Relaxed structures: ScHf2Nb

The amount of Na in ScHf2Nb was varied, by putting it in place of one Hf atom (next to 6 Hf, 2 Nb and 4 Sc) in cells of 32, 16 and 8 atoms. In each cell the atoms and the lattice relaxed.

Na substituting for Hf (next to 6 Hf, 2 Nb and 4 Sc) in ScHf2Nb (Pmm2), 6.25% Na, relaxed in PBE (VASP):
{"group": "Imm2", "cell": {"a": 9.963, "b": 12.504, "c": 11.102}, "sites": [["Hf", "2a", 0, 0, 0.3436], ["Hf", "2a", 0, 0, 0.845], ["Hf", "2b", 0, 0.5, 0.8387], ["Hf", "4d", 0, 0.1244, 0.5832], ["Hf", "4d", 0, 0.1263, 0.0841], ["Hf", "4d", 0, 0.2474, 0.3437], ["Hf", "4d", 0, 0.2486, 0.8398], ["Hf", "4d", 0, 0.3736, 0.5812], ["Hf", "4d", 0, 0.3748, 0.075], ["Na", "2b", 0, 0.5, 0.3343], ["Nb", "4c", 0.2452, 0, 0.0027], ["Nb", "4c", 0.249, 0, 0.4962], ["Nb", "8e", 0.25, 0.2501, 0.4972], ["Sc", "8e", 0.2493, 0.3747, 0.7467], ["Sc", "8e", 0.2496, 0.3749, 0.2461]]}

Na substituting for Hf (next to 6 Hf, 2 Nb and 4 Sc) in ScHf2Nb (Pmm2), 12.5% Na, relaxed in PBE (VASP):
{"group": "Fmm2", "cell": {"a": 9.961, "b": 12.542, "c": 11.099}, "sites": [["Hf", "4a", 0, 0, 0.4659], ["Hf", "8c", 0, 0.1251, 0.7019], ["Hf", "8c", 0, 0.127, 0.207], ["Hf", "8c", 0, 0.2478, 0.4662], ["Na", "4a", 0, 0, 0.9592], ["Nb", "8b", 0.25, 0.25, 0.1244], ["Nb", "8d", 0.2476, 0, 0.6281], ["Sc", "16e", 0.2498, 0.1256, 0.3716]]}

Na substituting for Hf (next to 6 Hf, 2 Nb and 4 Sc) in ScHf2Nb (Pmm2), 25% Na, relaxed in PBE (VASP):
8
Lattice="3.1575 -4.9308 0 3.1575 4.9308 0 -3.1575 0 5.6028" pbc="T T T"
Na 1.579 2.465 0.925
Hf 1.579 -2.465 1.07
Nb -1.579 0.034 2.854
Nb 1.579 -0.034 2.854
Hf 0.01 -2.465 3.672
Hf -0.01 2.465 3.672
Sc 0 0 5.55
Sc 3.157 0 5.55
